Computed properties of CdZn4S3Se2 (R3m)

The starting structure is that of ZnS (R3m), with 1/5 of the Zn replaced by Cd and 2/5 of the S replaced by Se in one ordered arrangement.

The geometry is from r2SCAN (VASP, 450 eV cutoff) under symmetry constraints. Single-point runs followed with the hybrid HSE06 (VASP). Values from PBEsol (VASP) follow a separate relaxation.

Computing times, on virtual CPUs of a shared Intel Xeon server
Method | k-points | One run
r2SCAN (VASP) | 7×7×7 | 3.1 min on 8 CPUs
PBEsol (VASP) | 7×7×7 | 3.7 min on 1 CPU
r2SCAN+D4 (VASP) | 7×7×7 | 6 min on 16 CPUs
HSE06 (VASP) | 4×4×4 | 13 min on 16 CPUs
One run is the wall time to compute the 10-atom cell from scratch, at fixed geometry with those k-points, plus any analysis of its bands, orbitals and charges, which differs between methods.

The formation energy's elemental references include the S8 molecule.

Property | r2SCAN | HSE06 | PBEsol
Band gap (eV) | 1.78 | 2.38 | 1.21
Formation energy (eV/atom) | −0.868 | n/a | −0.695
Volume per atom (Å³) | 21.96 | n/a | 21.57
Harmonic-mean electron mass (m_e) | 0.164 | n/a | 0.128
Harmonic-mean hole mass (m_e) | 0.41 | n/a | 0.33

In r2SCAN the gap is direct; the valence edge is mainly Se p and S p; the conduction edge is mainly Zn s and S s.

At 0 K, PBEsol finds no imaginary vibration at the zone centre.

The crystal is trigonal (R3m). Its primitive cell in POSCAR format:
CdZn4S3Se2
1.0
1.974 3.4191 0
-1.974 3.4191 0
0 -2.2794 16.265
S Zn Se Cd
3 4 2 1
Direct
0.9166 0.9166 0.7498
0.7863 0.7863 0.3588
0.0466 0.0466 0.1397
0.2645 0.2645 0.7936
0.8689 0.8689 0.6067
0.4677 0.4677 0.403
0.9991 0.9991 0.9972
0.3149 0.3149 0.9446
0.5179 0.5179 0.5538
0.7342 0.7342 0.2027

Cd has 4 S at 2.50 to 2.54 Å.